Relaxed structures: Ge5C

Films of Ge5C with (100) faces were cut to different thicknesses. Each has the bulk's composition, and bare surfaces. The in-plane lattice was held at the bulk's, and all atoms relaxed.

The (100) surface of Ge5C (Imm2), 3.8 Å film, relaxed in PBE (GPAW):
12
Lattice="11.413 0 0 0 5.4038 0 0 0 14.8936" pbc="T T F"
Ge 3.627 3.852 5.925
Ge 7.786 3.852 5.925
Ge 5.707 2.852 6.968
C 0 3.789 7.205
Ge 1.733 2.959 7.36
Ge 9.68 2.959 7.36
Ge 3.974 0.257 7.533
Ge 7.439 0.257 7.533
C 5.707 1.087 7.688
Ge 0 0.15 7.926
Ge 2.079 1.15 8.969
Ge 9.334 1.15 8.969

The (100) surface of Ge5C (Imm2), 5.7 Å film, relaxed in PBE (GPAW):
18
Lattice="11.413 0 0 0 5.4038 0 0 0 16.7873" pbc="T T F"
Ge 3.859 4.205 6.016
Ge 7.554 4.205 6.016
C 0 3.788 6.678
Ge 1.761 3.046 6.785
Ge 9.652 3.046 6.785
Ge 5.707 2.668 6.935
Ge 1.923 1.131 8.394
Ge 9.49 1.131 8.394
C 5.707 1.222 8.394
Ge 0 4.871 8.394
Ge 4.127 5.261 8.394
Ge 7.286 5.261 8.394
Ge 5.707 2.668 9.852
Ge 1.761 3.046 10.002
Ge 9.652 3.046 10.002
C 0 3.788 10.109
Ge 3.859 4.205 10.771
Ge 7.554 4.205 10.771

The (100) surface of Ge5C (Imm2), 7.6 Å film, relaxed in PBE (GPAW):
24
Lattice="11.413 0 0 0 5.4038 0 0 0 18.6809" pbc="T T F"
Ge 3.864 4.176 6.099
Ge 7.549 4.176 6.099
Ge 1.728 3.045 6.858
Ge 9.685 3.045 6.858
C 0 3.855 6.86
Ge 5.707 2.705 7.05
Ge 4.091 0.042 8.345
Ge 7.322 0.042 8.345
Ge 1.904 1.172 8.359
Ge 9.509 1.172 8.359
Ge 0 5.026 8.417
C 5.707 1.264 8.464
C 0 3.966 10.217
Ge 5.707 2.324 10.264
Ge 1.615 2.744 10.336
Ge 9.798 2.744 10.336
Ge 3.803 3.874 10.322
Ge 7.61 3.874 10.322
Ge 0 0.003 11.631
Ge 3.979 0.344 11.823
Ge 7.434 0.344 11.823
C 5.707 1.153 11.821
Ge 1.842 1.474 12.582
Ge 9.571 1.474 12.582
